Crystal record: Cr7PtO12 (R-3)

The starting structure is that of Mn7PbO12 (R-3), with Mn replaced by Cr, and Pb replaced by Pt.

VASP relaxed the atoms and the lattice in PBE+U, with PBE PAW potentials (O, Cr_pv, Pt), a 520 eV cutoff, Gaussian smearing of 0.05 eV, U = 3.7 eV on Cr d and 4×4×4 k-points along the computed cell's own vectors. r2SCAN was run once at that geometry, with no U, from the same starting spins. Its potential for Cr has the 3p shell in the core. The spins are collinear and spin–orbit coupling is left out, so no moment has an orbital part. An atom's moment is the part within a sphere round it, so the atoms' moments needn't add up to the cell's. In a test, such moments on V to Ni lay typically 0.2 to 0.4 μB from measured ordered moments. In a test, a search of spin orders like the one below ended with antiparallel spins for three in four known antiferromagnets, and with parallel ones for seven in eight ferromagnets.

Computing times, on virtual CPUs of a shared Intel Xeon server
Method | k-points | Work | Runs | Total CPU time
PBE+U (VASP) | 4×4×4 | 1 cell of 20 atoms, relaxed | 6 | 1.8 h
r2SCAN (VASP) | 4×4×4 | 1 cell of 20 atoms, fixed geometry | 1 | 28 min
A total includes any relaxation, mostly from another method's geometry, and further runs for band edges, spin states, other properties or references, whose cells and meshes can differ.

A machine-learned potential finds that the relaxed structure, once disturbed, distorts and gains about 8 meV per atom or more. In a metal, r2SCAN tends to overstate moments. The PBE+U formation energy is against the pure elements, each relaxed by the same method but with no U on Cr. It includes the fitted corrections of Wang et al. (2021) that the Materials Project uses: −0.687 eV for each O and −1.999 eV for each Cr. In a test on known compounds, such values lay typically 0.05 eV per atom from measured enthalpies, and over 0.18 in one case of ten. It doesn't show whether the crystal is stable against other compounds.

The crystal is trigonal, R-3 (No. 148, hexagonal axes), with a = 10.360 Å, c = 6.527 Å. These and the sites are of the conventional cell, and the computed one has 20 atoms.

Element | Site | Position | Spin moment in PBE+U (μB) | Spin moment in r2SCAN (μB)
O | 18f | 0.0575, 0.3321, 0.0834 | −0.10 | −0.07
O | 18f | 0.1367, 0.1350, 0.2633 | −0.12 | −0.09
Cr | 9e | 0, 1/2, 0 | 2.98 | 2.92
Cr | 9d | 0, 1/2, 1/2 | 3.00 | 2.95
Cr | 3b | 0, 0, 1/2 | 3.10 | 3.07
Pt | 3a | 0, 0, 0 | −0.40 | −0.36

Net spin moment of the 20-atom cell: PBE+U gives 20.00 μB, r2SCAN gives 20.00 μB
Formation energy: PBE+U gives −1.948 eV/atom
Volume: PBE+U gives 10.11 Å³ per atom

In PBE+U the state given has antiparallel spins that don't cancel, and no gap or one of under 0.1 eV. Its spins started with sizes of 4 μB on Cr. The crystal was first relaxed from a start with parallel spins, and two other patterns of signs were then tried at that geometry. The first state is the one given. The nearest other had antiparallel spins that don't cancel, with a net moment of 4.00 μB for this cell, and lay 8 meV per atom of Cr above it. So small a difference leaves the true order open. The relaxation kept the symmetry of the atoms and their starting spins. Any distortions of under 0.02 Å were then averaged out.